Computed properties of Sr3ZnN2O (P4/mmm)

Sr3ZnN2O was derived from Ba3ZnN2O (P4/mmm) by replacing Ba by Sr.

VASP relaxed the cell in HSE06, with PBE PAW potentials (N, O, Zn, Sr_sv), a 520 eV cutoff, Gaussian smearing of 0.02 eV, 25% exact exchange screened at 0.2 1/Å, and energies, forces and stresses corrected to twice the k-points along each axis by r2SCAN's change. A copy was also relaxed with r2SCAN (VASP) and the machine-learned potential MACE-MPA-0+D3(BJ).

Computing times, on virtual CPUs of a shared Intel Xeon server
Method | k-points | One run
HSE06 (VASP) | 4×4×2 | 6 min on 4 CPUs
r2SCAN (VASP) | 7×7×3 | 3.1 min on 1 CPU
revTPSS (VASP) | 7×7×3 | 2.1 min on 2 CPUs
TM (VASP) | 7×7×3 | 8 min on 4 CPUs
revM06 (VASP) | 4×4×2 | 4.1 min on 16 CPUs
MACE-MPA-0+D3(BJ) | n/a | under 1 s on 1 CPU
One run is the wall time to compute the 7-atom cell from scratch, at fixed geometry with those k-points, plus any analysis of its bands, orbitals and charges, which differs between methods. Semilocal runs correct the energies, forces and stresses of HSE06 (VASP) and revM06 (VASP) for a coarse k-mesh, and a single run's time leaves them out.

The HSE06 k-mesh is coarse, which can put its gap about 0.05 eV off.

{"space_group": "P4/mmm (No. 123)", "abc_angstrom": [3.802, 3.802, 8.962], "angles": [90, 90, 90], "sites": [["N", "2g", 0, 0, 0.295], ["O", "1c", 0.5, 0.5, 0], ["Zn", "1b", 0, 0, 0.5], ["Sr", "1a", 0, 0, 0], ["Sr", "2h", 0.5, 0.5, 0.273]]}

At 0 K, PBEsol in the program Quantum ESPRESSO finds no imaginary vibration at the zone centre.

Property | Method and value
Band gap (eV) | HSE06 gives 1.82, r2SCAN gives 1.24
Formation energy (eV/atom) | HSE06 gives −1.184, r2SCAN gives −1.387, MACE-MPA-0+D3(BJ) gives −1.336
Volume per atom (Å³) | HSE06 gives 18.51, r2SCAN gives 18.50, MACE-MPA-0+D3(BJ) gives 18.04
Bulk modulus (GPa) | MACE-MPA-0+D3(BJ) gives 72

In HSE06 the gap is indirect; the valence edge is mainly N p. revM06 typically makes a semiconductor's gap 1.3 eV too wide. The hybrid revM06 in the program VASP disagrees on the band gap, giving 3.21 eV. Local-orbital LDA in the program SIESTA disagrees on the band gap, giving 0.73 eV.